Relaxed structures: Pt3Al

In Pt3Al, one Pt atom in 24 was replaced by Li, Ge or In. All runs used one cell of 32 atoms, in which the atoms and the lattice relaxed.

Li substituting for Pt in Pt3Al (Pm-3m), 1 in 24, relaxed in r2SCAN:
{"group": "P4/mmm", "cell": {"a": 7.783, "c": 7.721}, "sites": [["Al", "4j", 0.2529, 0.2529, 0], ["Al", "4k", 0.2478, 0.2478, 0.5], ["Li", "1a", 0, 0, 0], ["Pt", "1b", 0, 0, 0.5], ["Pt", "1c", 0.5, 0.5, 0], ["Pt", "1d", 0.5, 0.5, 0.5], ["Pt", "2e", 0, 0.5, 0.5], ["Pt", "2f", 0, 0.5, 0], ["Pt", "8s", 0, 0.2456, 0.2409], ["Pt", "8t", 0.2487, 0.5, 0.2518]]}

Li substituting for Pt in Pt3Al (Pm-3m), 1 in 24, relaxed in PBEsol:
{"group": "P4/mmm", "cell": {"a": 7.753, "c": 7.693}, "sites": [["Al", "4j", 0.2522, 0.2522, 0], ["Al", "4k", 0.2482, 0.2482, 0.5], ["Li", "1a", 0, 0, 0], ["Pt", "1b", 0, 0, 0.5], ["Pt", "1c", 0.5, 0.5, 0], ["Pt", "1d", 0.5, 0.5, 0.5], ["Pt", "2e", 0, 0.5, 0.5], ["Pt", "2f", 0, 0.5, 0], ["Pt", "8s", 0, 0.2461, 0.2423], ["Pt", "8t", 0.2489, 0.5, 0.2513]]}

Ge substituting for Pt in Pt3Al (Pm-3m), 1 in 24, relaxed in r2SCAN:
{"group": "P4/mmm", "cell": {"a": 7.812, "c": 7.71}, "sites": [["Al", "4j", 0.2633, 0.2633, 0], ["Al", "4k", 0.2476, 0.2476, 0.5], ["Ge", "1a", 0, 0, 0], ["Pt", "1b", 0, 0, 0.5], ["Pt", "1c", 0.5, 0.5, 0], ["Pt", "1d", 0.5, 0.5, 0.5], ["Pt", "2e", 0, 0.5, 0.5], ["Pt", "2f", 0, 0.5, 0], ["Pt", "8s", 0, 0.2465, 0.2386], ["Pt", "8t", 0.2485, 0.5, 0.2528]]}

Ge substituting for Pt in Pt3Al (Pm-3m), 1 in 24, relaxed in PBEsol:
{"group": "P4/mmm", "cell": {"a": 7.78, "c": 7.686}, "sites": [["Al", "4j", 0.2627, 0.2627, 0], ["Al", "4k", 0.2478, 0.2478, 0.5], ["Ge", "1a", 0, 0, 0], ["Pt", "1b", 0, 0, 0.5], ["Pt", "1c", 0.5, 0.5, 0], ["Pt", "1d", 0.5, 0.5, 0.5], ["Pt", "2e", 0, 0.5, 0.5], ["Pt", "2f", 0, 0.5, 0], ["Pt", "8s", 0, 0.2469, 0.2394], ["Pt", "8t", 0.2487, 0.5, 0.2527]]}

In substituting for Pt in Pt3Al (Pm-3m), 1 in 24, relaxed in r2SCAN:
{"group": "P4/mmm", "cell": {"a": 7.832, "c": 7.757}, "sites": [["Al", "4j", 0.2645, 0.2645, 0], ["Al", "4k", 0.2478, 0.2478, 0.5], ["In", "1a", 0, 0, 0], ["Pt", "1b", 0, 0, 0.5], ["Pt", "1c", 0.5, 0.5, 0], ["Pt", "1d", 0.5, 0.5, 0.5], ["Pt", "2e", 0, 0.5, 0.5], ["Pt", "2f", 0, 0.5, 0], ["Pt", "8s", 0, 0.2499, 0.2466], ["Pt", "8t", 0.2491, 0.5, 0.2527]]}

In substituting for Pt in Pt3Al (Pm-3m), 1 in 24, relaxed in PBEsol:
{"group": "P4/mmm", "cell": {"a": 7.799, "c": 7.73}, "sites": [["Al", "4j", 0.2636, 0.2636, 0], ["Al", "4k", 0.2482, 0.2482, 0.5], ["In", "1a", 0, 0, 0], ["Pt", "1b", 0, 0, 0.5], ["Pt", "1c", 0.5, 0.5, 0], ["Pt", "1d", 0.5, 0.5, 0.5], ["Pt", "2e", 0, 0.5, 0.5], ["Pt", "2f", 0, 0.5, 0], ["Pt", "8s", 0, 0.2501, 0.2473], ["Pt", "8t", 0.2492, 0.5, 0.2525]]}
